Relaxed structures: NbMoCr2Al2C2

In NbMoCr2Al2C2, every Mo atom was replaced by Hf or Ta. Each began in the structure of NbMoCr2Al2C2, and the atoms and the lattice relaxed within its symmetry.

HfNbCr2Al2C2 (P3m1), held on the lattice of NbMoCr2Al2C2, relaxed in LDA (VASP):
{"group": "P3m1", "cell": {"a": 2.928, "c": 12.994}, "sites": [["Al", "1a", 0, 0, 0.2405], ["Al", "1c", "2/3", "1/3", 0.7332], ["C", "1b", "1/3", "2/3", 0.0183], ["C", "1b", "1/3", "2/3", 0.511], ["Cr", "1a", 0, 0, 0.583], ["Cr", "1c", "2/3", "1/3", 0.0916], ["Hf", "1a", 0, 0, 0.9123], ["Nb", "1c", "2/3", "1/3", 0.4101]]}
